Relaxed structures: Ti2AlAg

In Ti2AlAg, every Ag atom was replaced by Si, Cu or Rh. Each began in the structure of Ti2AlAg, and the atoms and the lattice relaxed within its symmetry.

Ti2AlAg (P4/mmm), relaxed in AM05 (VASP):
{"group": "P4/mmm", "cell": {"a": 3.881, "c": 4.236}, "sites": [["Ag", "1b", 0, 0, 0.5], ["Al", "1d", 0.5, 0.5, 0.5], ["Ti", "2f", 0, 0.5, 0]]}

Ti2AlAg (P4/mmm), relaxed in N12 (VASP):
{"group": "P4/mmm", "cell": {"a": 3.895, "c": 4.271}, "sites": [["Ag", "1b", 0, 0, 0.5], ["Al", "1d", 0.5, 0.5, 0.5], ["Ti", "2f", 0, 0.5, 0]]}

Ti2AlAg (P4/mmm), relaxed in HSE12 (our DFT code):
{"group": "P4/mmm", "cell": {"a": 3.939, "c": 4.228}, "sites": [["Ag", "1b", 0, 0, 0.5], ["Al", "1d", 0.5, 0.5, 0.5], ["Ti", "2f", 0, 0.5, 0]]}

Ti2AlSi (P4/mmm), relaxed in PBEsol (our DFT code):
{"group": "P4/mmm", "cell": {"a": 3.873, "c": 3.926}, "sites": [["Al", "1d", 0.5, 0.5, 0.5], ["Si", "1b", 0, 0, 0.5], ["Ti", "2f", 0, 0.5, 0]]}

Ti2AlSi (P4/mmm), relaxed in N12 (VASP):
{"group": "P4/mmm", "cell": {"a": 3.862, "c": 3.921}, "sites": [["Al", "1d", 0.5, 0.5, 0.5], ["Si", "1b", 0, 0, 0.5], ["Ti", "2f", 0, 0.5, 0]]}

Ti2AlSi (P4/mmm), relaxed in HSE06 (our DFT code):
{"group": "P4/mmm", "cell": {"a": 3.89, "c": 3.946}, "sites": [["Al", "1d", 0.5, 0.5, 0.5], ["Si", "1b", 0, 0, 0.5], ["Ti", "2f", 0, 0.5, 0]]}

Ti2AlSi (P4/mmm), relaxed in HSE12 (our DFT code):
{"group": "P4/mmm", "cell": {"a": 3.889, "c": 3.937}, "sites": [["Al", "1d", 0.5, 0.5, 0.5], ["Si", "1b", 0, 0, 0.5], ["Ti", "2f", 0, 0.5, 0]]}

Ti2AlCu (P4/mmm), relaxed in N12 (VASP):
{"group": "P4/mmm", "cell": {"a": 3.826, "c": 4.056}, "sites": [["Al", "1d", 0.5, 0.5, 0.5], ["Cu", "1b", 0, 0, 0.5], ["Ti", "2f", 0, 0.5, 0]]}

Ti2AlCu (P4/mmm), relaxed in HSE12 (our DFT code):
{"group": "P4/mmm", "cell": {"a": 3.91, "c": 3.962}, "sites": [["Al", "1d", 0.5, 0.5, 0.5], ["Cu", "1b", 0, 0, 0.5], ["Ti", "2f", 0, 0.5, 0]]}

Ti2AlRh (P4/mmm), relaxed in r2SCAN (our DFT code):
{"group": "P4/mmm", "cell": {"a": 3.826, "c": 4.126}, "sites": [["Al", "1d", 0.5, 0.5, 0.5], ["Rh", "1b", 0, 0, 0.5], ["Ti", "2f", 0, 0.5, 0]]}

Ti2AlRh (P4/mmm), relaxed in AM05 (VASP):
{"group": "P4/mmm", "cell": {"a": 3.792, "c": 4.11}, "sites": [["Al", "1d", 0.5, 0.5, 0.5], ["Rh", "1b", 0, 0, 0.5], ["Ti", "2f", 0, 0.5, 0]]}

Ti2AlRh (P4/mmm), relaxed in N12 (VASP):
{"group": "P4/mmm", "cell": {"a": 3.789, "c": 4.13}, "sites": [["Al", "1d", 0.5, 0.5, 0.5], ["Rh", "1b", 0, 0, 0.5], ["Ti", "2f", 0, 0.5, 0]]}

Ti2AlRh (P4/mmm), relaxed in HSE06 (our DFT code):
{"group": "P4/mmm", "cell": {"a": 3.813, "c": 4.123}, "sites": [["Al", "1d", 0.5, 0.5, 0.5], ["Rh", "1b", 0, 0, 0.5], ["Ti", "2f", 0, 0.5, 0]]}

Ti2AlRh (P4/mmm), relaxed in HSE12 (our DFT code):
{"group": "P4/mmm", "cell": {"a": 3.808, "c": 4.118}, "sites": [["Al", "1d", 0.5, 0.5, 0.5], ["Rh", "1b", 0, 0, 0.5], ["Ti", "2f", 0, 0.5, 0]]}

Ti2AlRh (P4/mmm), relaxed in LDA (SIESTA):
{"group": "P4/mmm", "cell": {"a": 3.765, "c": 4.071}, "sites": [["Al", "1d", 0.5, 0.5, 0.5], ["Rh", "1b", 0, 0, 0.5], ["Ti", "2f", 0, 0.5, 0]]}

Ti2AlCu (P4/mmm), held on the lattice of Ti2AlAg, spin-polarized, relaxed in r2SCAN (our DFT code):
{"group": "P4/mmm", "cell": {"a": 3.938, "c": 4.219}, "sites": [["Al", "1d", 0.5, 0.5, 0.5], ["Cu", "1b", 0, 0, 0.5], ["Ti", "2f", 0, 0.5, 0]]}

Ti2AlCu (P4/mmm), held on the lattice of Ti2AlAg, spin-polarized, relaxed in PBEsol (our DFT code):
{"group": "P4/mmm", "cell": {"a": 3.883, "c": 4.237}, "sites": [["Al", "1d", 0.5, 0.5, 0.5], ["Cu", "1b", 0, 0, 0.5], ["Ti", "2f", 0, 0.5, 0]]}

Ti2AlCu (P4/mmm), held on the lattice of Ti2AlAg, spin-polarized, relaxed in N12 (VASP):
{"group": "P4/mmm", "cell": {"a": 3.895, "c": 4.272}, "sites": [["Al", "1d", 0.5, 0.5, 0.5], ["Cu", "1b", 0, 0, 0.5], ["Ti", "2f", 0, 0.5, 0]]}

Ti2AlCu (P4/mmm), held on the lattice of Ti2AlAg, spin-polarized, relaxed in HSE06 (our DFT code):
{"group": "P4/mmm", "cell": {"a": 3.939, "c": 4.234}, "sites": [["Al", "1d", 0.5, 0.5, 0.5], ["Cu", "1b", 0, 0, 0.5], ["Ti", "2f", 0, 0.5, 0]]}

Ti2AlCu (P4/mmm), held on the lattice of Ti2AlAg, spin-polarized, relaxed in HSE12 (our DFT code):
{"group": "P4/mmm", "cell": {"a": 3.94, "c": 4.226}, "sites": [["Al", "1d", 0.5, 0.5, 0.5], ["Cu", "1b", 0, 0, 0.5], ["Ti", "2f", 0, 0.5, 0]]}
